Relaxed structures: RuSi

In RuSi, every Si atom was replaced by Al, Ti or Ge. Each began in the structure of RuSi, and the atoms and the lattice relaxed within its symmetry.

RuSi (Pm-3m), relaxed in RPBE (VASP):
{"group": "Pm-3m", "cell": {"a": 2.949}, "sites": [["Ru", "1a", 0, 0, 0], ["Si", "1b", 0.5, 0.5, 0.5]]}

RuAl (Pm-3m), relaxed in RPBE (VASP):
{"group": "Pm-3m", "cell": {"a": 3.02}, "sites": [["Al", "1b", 0.5, 0.5, 0.5], ["Ru", "1a", 0, 0, 0]]}

RuTi (Pm-3m), relaxed in RPBE (VASP):
{"group": "Pm-3m", "cell": {"a": 3.099}, "sites": [["Ru", "1a", 0, 0, 0], ["Ti", "1b", 0.5, 0.5, 0.5]]}

RuGe (Pm-3m), relaxed in PBEsol (Quantum ESPRESSO):
{"group": "Pm-3m", "cell": {"a": 3.0}, "sites": [["Ge", "1b", 0.5, 0.5, 0.5], ["Ru", "1a", 0, 0, 0]]}

RuGe (Pm-3m), relaxed in RPBE (VASP):
{"group": "Pm-3m", "cell": {"a": 3.056}, "sites": [["Ge", "1b", 0.5, 0.5, 0.5], ["Ru", "1a", 0, 0, 0]]}

RuGe (Pm-3m), held on the lattice of RuSi, relaxed in PBEsol (Quantum ESPRESSO):
{"group": "Pm-3m", "cell": {"a": 2.909}, "sites": [["Ge", "1b", 0.5, 0.5, 0.5], ["Ru", "1a", 0, 0, 0]]}

RuGe (Pm-3m), held on the lattice of RuSi, relaxed in RPBE (VASP):
{"group": "Pm-3m", "cell": {"a": 2.949}, "sites": [["Ge", "1b", 0.5, 0.5, 0.5], ["Ru", "1a", 0, 0, 0]]}
